Computed properties of AlTaTe4 (P-6m2)

AlTaTe4 was built from AlTaS4 (P-6m2; itself made from NbSe2 by substitution) by replacing S by Te.

GPAW relaxed the cell in PBE+D3(BJ), with GPAW's PBE PAW data sets, plane waves to 800 eV, Gaussian smearing of 0.1 eV, D3(BJ) dispersion.

Computing times, on virtual CPUs of a shared server
Method | k-points | One run
PBE+D3(BJ) (GPAW) | 10×10×2 | 3.2 min on 8 CPUs
r2SCAN+rVV10 (VASP) | 10×10×2 | not given
One run is the wall time to compute the 12-atom cell from scratch, at fixed geometry with those k-points, plus any analysis of its bands, orbitals and charges, which differs between methods.

A machine-learned potential finds that this structure, once disturbed, distorts and gains at least 82 meV per atom. The density of states is a broadened average over interpolated bands, and can be 20% or more from the value at the Fermi level itself.

data_AlTaTe4
_symmetry_space_group_name_H-M 'P-6m2'
_symmetry_Int_Tables_number 187
_cell_length_a 3.713
_cell_length_b 3.713
_cell_length_c 25.907
_cell_angle_alpha 90
_cell_angle_beta 90
_cell_angle_gamma 120
loop_
_atom_site_label
_atom_site_fract_x
_atom_site_fract_y
_atom_site_fract_z
Al1 0 0 0
Al2 0.3333 0.6667 0.5
Te1 0.3333 0.6667 0.0668
Te2 0.6667 0.3333 0.3144
Te3 0.6667 0.3333 0.1756
Te4 0 0 0.4311
Ta1 0 0 0.2448

Formation energy (eV/atom): PBE+D3(BJ) gives −0.187
Volume per atom (Å³): PBE+D3(BJ) gives 25.78
Density of states within 0.4 eV of E_F (states/eV per atom): PBE+D3(BJ) gives 0.67

It has no band gap in PBE+D3(BJ), and the states at the Fermi level are mainly Te p and Ta d.